Relaxed structures: Y4GeBiSe2

One point defect at a time was put into Y4GeBiSe2: Se interstitial; C interstitial. The perfect cell has 32 atoms. Its lattice was held, and the atoms relaxed.

Y4GeBiSe2 (P2/m), relaxed in r2SCAN+rVV10:
{"group": "P2/m", "cell": {"a": 7.217, "b": 4.195, "c": 7.325, "beta": 109.49}, "sites": [["Bi", "1f", 0, 0.5, 0.5], ["Ge", "1a", 0, 0, 0], ["Se", "1e", 0.5, 0.5, 0], ["Se", "1g", 0.5, 0, 0.5], ["Y", "2m", 0.2519, 0, 0.767], ["Y", "2n", 0.2427, 0.5, 0.2339]]}

A neutral Se interstitial in Y4GeBiSe2 (P2/m), 32-atom cell, relaxed in r2SCAN:
33
Lattice="4.8054 0 6.9328 -7.2545 8.417 -0.0017 -7.2545 -8.417 -0.0017" pbc="T T T"
Ge -7.179 -3.995 0.022
Ge -7.179 3.995 0.022
Se -3.548 -2.156 0.129
Ge -7.226 0 0.08
Se -3.548 2.156 0.129
Se -12.568 0 1.471
Y -5.986 -5.835 1.635
Y -5.986 5.835 1.635
Y -9.531 -4.185 1.711
Y -5.984 -1.996 1.715
Y -9.691 0 1.653
Y -2.417 0 1.692
Y -5.984 1.996 1.715
Y -9.531 4.185 1.711
Se -4.74 -4.11 3.538
Bi -1.064 -2.033 3.487
Se -4.79 0 3.534
Bi -1.064 2.033 3.487
Se -4.74 4.11 3.538
Bi -8.41 -2.044 3.554
Bi -8.41 2.044 3.554
Se 2.714 0 4.413
Y 0.017 -4.158 5.341
Y -3.552 -2.004 5.31
Y -3.552 2.004 5.31
Y 0.017 4.158 5.341
Y -3.513 -6.068 5.444
Y -3.513 6.068 5.444
Y -7.219 0 5.524
Y 0.046 0 5.493
Se -5.928 -2.282 6.905
Ge 4.743 0 6.856
Se -5.928 2.282 6.905

A neutral Se interstitial in Y4GeBiSe2 (P2/m), 32-atom cell, relaxed in PBEsol:
33
Lattice="4.7259 0 6.8433 -7.1433 8.31 0.0044 -7.1433 -8.31 0.0044" pbc="T T T"
Ge -7.073 -3.907 0.021
Ge -7.073 3.907 0.021
Se -3.487 -2.134 0.12
Ge -7.119 0 0.092
Se -3.487 2.134 0.12
Se -12.394 0 1.504
Y -5.885 -5.741 1.603
Y -5.885 5.741 1.603
Y -9.404 -4.131 1.703
Y -5.864 -1.964 1.717
Y -9.578 0 1.658
Y -2.415 0 1.662
Y -5.864 1.964 1.717
Y -9.404 4.131 1.703
Bi -1.04 -1.995 3.439
Bi -1.04 1.995 3.439
Se -4.67 -4.034 3.497
Bi -8.28 -2.007 3.526
Se -4.729 0 3.498
Bi -8.28 2.007 3.526
Se -4.67 4.034 3.497
Se 2.713 0 4.339
Y -3.526 -1.96 5.227
Y -3.526 1.96 5.227
Y 0.035 -4.106 5.273
Y 0.035 4.106 5.273
Y -3.482 -5.949 5.374
Y 0.062 0 5.439
Y -3.482 5.949 5.374
Y -7.087 0 5.486
Ge 4.639 0 6.742
Se -5.847 -2.238 6.838
Se -5.847 2.238 6.838

A neutral Se interstitial in Y4GeBiSe2 (P2/m), 32-atom cell, relaxed in r2SCAN+rVV10:
33
Lattice="4.7765 0 6.9034 -7.2175 8.3896 0.0029 -7.2175 -8.3896 0.0029" pbc="T T T"
Ge -7.142 -3.979 0.026
Ge -7.142 3.979 0.026
Se -3.528 -2.149 0.128
Ge -7.192 0 0.088
Se -3.528 2.149 0.128
Se -12.513 0 1.467
Y -5.95 -5.813 1.636
Y -5.95 5.813 1.636
Y -9.487 -4.173 1.714
Y -5.949 -1.99 1.717
Y -9.653 0 1.662
Y -2.411 0 1.688
Y -5.949 1.99 1.717
Y -9.487 4.173 1.714
Se -4.716 -4.089 3.53
Bi -8.369 -2.036 3.547
Bi -1.058 -2.024 3.474
Se -4.77 0 3.527
Bi -8.369 2.036 3.547
Bi -1.058 2.024 3.474
Se -4.716 4.089 3.53
Se 2.697 0 4.375
Y 0.019 -4.146 5.319
Y -3.54 -1.996 5.289
Y -3.54 1.996 5.289
Y 0.019 4.146 5.319
Y -3.503 -6.045 5.422
Y -3.503 6.045 5.422
Y -7.18 0 5.506
Y 0.043 0 5.474
Ge 4.707 0 6.819
Se -5.902 -2.272 6.887
Se -5.902 2.272 6.887

A neutral C interstitial in Y4GeBiSe2 (P2/m), 32-atom cell, relaxed in r2SCAN:
33
Lattice="4.8054 0 6.9328 -7.2545 8.417 -0.0017 -7.2545 -8.417 -0.0017" pbc="T T T"
Y -6.04 -6.355 1.518
Y -9.586 -4.286 1.465
Y -6.015 -2.104 1.478
Y -9.586 0.077 1.465
Y -6.04 2.147 1.518
Y -2.473 0.033 1.612
Y -9.728 4.176 1.611
Y -5.861 6.313 1.667
Bi -8.481 -2.104 3.159
Bi -1.161 -2.104 3.334
Se -4.862 -4.209 3.387
Se -4.862 0 3.387
Se -12.078 0.07 3.366
Bi -8.41 2.054 3.418
Bi -1.156 2.155 3.42
Se -4.823 4.139 3.367
Y -3.673 6.313 5.054
Y -3.612 -6.356 5.199
Y -0.037 -4.216 5.229
Y -3.555 -2.104 5.183
Y -0.037 0.008 5.229
Y -3.612 2.148 5.199
Y -7.455 -0.27 5.316
Y -0.201 4.479 5.318
C -1.794 6.313 6.393
Ge -2.401 -4.258 6.809
Se 1.213 -2.104 6.843
Ge -2.401 0.05 6.809
Se -6.08 2.078 6.795
Se 1.175 2.13 6.797
Se -5.854 -2.104 6.872
Ge -2.516 4.354 6.923
Ge -2.516 8.272 6.923

A neutral C interstitial in Y4GeBiSe2 (P2/m), 32-atom cell, relaxed in PBEsol:
33
Lattice="4.7259 0 6.8433 -7.1433 8.31 0.0044 -7.1433 -8.31 0.0044" pbc="T T T"
Y -5.933 -6.271 1.508
Y -9.476 -4.235 1.464
Y -5.902 -2.078 1.479
Y -9.476 0.08 1.464
Y -5.933 2.116 1.508
Y -2.475 0.044 1.589
Y -9.618 4.111 1.593
Y -5.718 6.233 1.665
Bi -8.351 -2.078 3.134
Bi -1.14 -2.078 3.266
Se -11.898 0.08 3.338
Se -4.755 4.075 3.333
Se -4.806 -4.16 3.36
Se -4.806 0.005 3.36
Bi -8.28 2.032 3.386
Bi -1.137 2.123 3.381
Y -3.648 6.233 4.97
Y -3.576 -6.272 5.135
Y -3.522 -2.078 5.102
Y -3.576 2.117 5.135
Y -0.019 -4.15 5.166
Y -0.019 -0.005 5.166
Y -7.307 -0.257 5.263
Y -0.164 4.412 5.258
C -1.758 6.233 6.305
Ge -2.375 -4.197 6.73
Ge -2.375 0.042 6.73
Se -5.998 2.051 6.704
Se 1.145 2.105 6.699
Se -5.756 -2.078 6.797
Se 1.197 -2.078 6.76
Ge -2.482 4.317 6.844
Ge -2.482 8.148 6.844

A neutral C interstitial in Y4GeBiSe2 (P2/m), 32-atom cell, relaxed in r2SCAN+rVV10:
33
Lattice="4.7765 0 6.9034 -7.2175 8.3896 0.0029 -7.2175 -8.3896 0.0029" pbc="T T T"
Y -6.008 -6.333 1.517
Y -9.546 -4.272 1.47
Y -5.981 -2.097 1.482
Y -9.546 0.078 1.47
Y -6.008 2.138 1.517
Y -2.467 0.035 1.606
Y -9.685 4.16 1.609
Y -5.824 6.292 1.668
Bi -8.44 -2.097 3.155
Bi -1.157 -2.097 3.318
Se -4.845 -4.196 3.382
Se -4.845 0.001 3.382
Se -12.018 0.073 3.361
Bi -8.369 2.049 3.411
Bi -1.151 2.146 3.408
Se -4.801 4.122 3.358
Y -3.666 6.292 5.031
Y -3.6 -6.333 5.181
Y -0.034 -4.199 5.208
Y -3.546 -2.097 5.161
Y -0.034 0.004 5.208
Y -3.6 2.139 5.181
Y -7.408 -0.263 5.297
Y -0.191 4.458 5.294
C -1.787 6.292 6.367
Ge -2.394 -4.243 6.785
Se 1.205 -2.097 6.817
Ge -2.394 0.048 6.785
Se -6.054 2.071 6.77
Se 1.163 2.124 6.767
Se -5.827 -2.097 6.853
Ge -2.506 4.341 6.897
Ge -2.506 8.244 6.897
